Crystal record: Mn2Co3PtNi2 (Cmmm)

Mn2Co3PtNi2 was modelled from Fe2Co3PdNi2 (Cmmm; itself made from Ni3Fe by substitution) by replacing Pd by Pt, then replacing Fe by Mn.

r2SCAN: meta-GGA DFT (our DFT code), gave the structure
PBEsol: plane-wave DFT (our DFT code), relaxed for itself
AM05+SOC: plane-wave DFT (VASP), at the r2SCAN geometry

Computing times, on virtual CPUs of a shared AMD EPYC server
Method | k-points | One run
r2SCAN (our DFT code) | 7×7×10 | 2.7 min on 1 CPU
PBEsol (our DFT code) | 7×7×10 | 2.1 min on 1 CPU
AM05+SOC (VASP) | 7×7×10 | not given
r2SCAN+rVV10 (our DFT code) | 7×7×10 | 1.9 min on 4 CPUs
PBEsol+DMFT (w2dynamics) | 10×8×8 | not given
One run is the wall time to compute the 8-atom cell from scratch, at fixed geometry with those k-points, plus any analysis of its bands, orbitals and charges, which differs between methods. DMFT's k-points and times are for primitive cells, which can have fewer atoms, and one run covers its bands and all the iterations of its loop.

r2SCAN tends to overstate a metal's moments. The formation energy's elemental references include antiferromagnetic fcc Mn. The density of states is a broadened average over interpolated bands, and can be 20% or more from the value at the Fermi level itself. Bulk Mn2Co3PtNi2 was computed with parallel spins. At its relaxed geometry under PBEsol, the lower of two antiparallel starts ends within 15 meV per magnetic atom, so the true order is left open. That test may not hold for r2SCAN, which finds much larger moments.

{"space_group": "Cmmm (No. 65)", "abc_angstrom": [7.306, 7.398, 3.611], "angles": [90, 90, 90], "sites": [["Mn", "4e", 0.25, 0.25, 0], ["Co", "4h", 0.2578, 0, 0.5], ["Co", "2b", 0, 0.5, 0], ["Ni", "4j", 0, 0.2571, 0.5], ["Pt", "2a", 0, 0, 0]]}

Property | r2SCAN | PBEsol | AM05+SOC
Formation energy (eV/atom) | −0.166 | −0.032 | n/a
Spin moment per atom (μB) | 1.84 | 1.07 | 1.52
Volume per atom (Å³) | 12.20 | 11.16 | n/a
Bulk modulus (GPa) | 167 | 213 | n/a
Density of states within 0.4 eV of E_F (states/eV per atom) | 0.70 | 1.41 | 1.52

It has no band gap in r2SCAN, and the states at the Fermi level are mainly Co d and Ni d. The hybrid HSE06 in our DFT code has no result, as it relaxes the crystal to another structure. Dynamical mean-field theory (PBEsol+DMFT in w2dynamics; U = 7.3 eV and J = 0.88 eV on Co d; U = 6 eV and J = 0.76 eV on Mn d; U = 8.5 eV and J = 0.93 eV on Ni d) describes the paramagnet at 600 K. Such results depend on U and J. The paramagnet is a metal whose carriers scatter off the localised d electrons of Mn, so no mass enhancement is given. It has unscreened d moments of up to 3.5 μB.

At 0 K, PBEsol finds no imaginary vibration at the zone centre.